Relaxed structures: Sn3Sb4

In Sn3Sb4 at 2 GPa, every Sb atom was replaced by P or Bi. Each began in the structure of Sn3Sb4, and the atoms and the lattice relaxed at 2 GPa within its symmetry.

Sn3Bi4 (P-43m), at 2 GPa, relaxed in r2SCAN (VASP):
{"group": "P-43m", "cell": {"a": 6.313}, "sites": [["Bi", "4e", 0.2905, 0.2905, 0.7095], ["Sn", "3d", 0, 0, 0.5]]}

Sn3Bi4 (P-43m), at 2 GPa, relaxed in PBEsol (VASP):
{"group": "P-43m", "cell": {"a": 6.235}, "sites": [["Bi", "4e", 0.2957, 0.2957, 0.7043], ["Sn", "3d", 0, 0, 0.5]]}
